PtLi5 (C2/m)

PtLi5 was built from PtAu5 (C2/m) by replacing Au by Li.

Structure relaxed by r2SCAN in the program VASP. Relaxed separately: PBEsol (VASP) and the machine-learned potential SevenNet-0.

Computing times, on virtual CPUs of a shared Intel Xeon server
Method | k-points | One run
r2SCAN (VASP) | 12×12×12 | 6.2 min on 8 CPUs
PBEsol (VASP) | 12×12×12 | 4.1 min on 2 CPUs
SevenNet-0 | n/a | under 1 s on 1 CPU
One run is the wall time to compute the 6-atom cell from scratch, at fixed geometry with those k-points, plus any analysis of its bands, orbitals and charges, which differs between methods.

The density of states is a broadened average over interpolated bands, and can be 20% or more from the value at the Fermi level itself.

The crystal is monoclinic (C2/m). Its primitive cell in JSON:
{"lattice_angstrom": [[0.0, -2.8446, 0.0], [-4.4985, 1.4223, 0.0532], [-1.1362, 1.4223, -7.5838]], "species": ["Pt", "Li", "Li", "Li", "Li", "Li"], "fractional": [[0.0, 0.0, 0.0], [0.0, 0.5, 0.5], [0.653, 0.0205, 0.2856], [0.347, 0.9795, 0.7144], [0.6637, 0.463, 0.8644], [0.3363, 0.537, 0.1356]]}

Property | Method and value
Formation energy (eV/atom) | r2SCAN gives −0.279, PBEsol gives −0.234, SevenNet-0 gives −0.286
Volume per atom (Å³) | r2SCAN gives 16.20, PBEsol gives 15.91, SevenNet-0 gives 16.64
Bulk modulus (GPa) | SevenNet-0 gives 25
Density of states at E_F (states/eV per atom) | r2SCAN gives 0.36, PBEsol gives 0.39

It has no band gap in r2SCAN, and the states at the Fermi level are mainly Pt d and Pt p.

At 0 K, SevenNet-0 finds no imaginary vibration in a supercell of 48 atoms.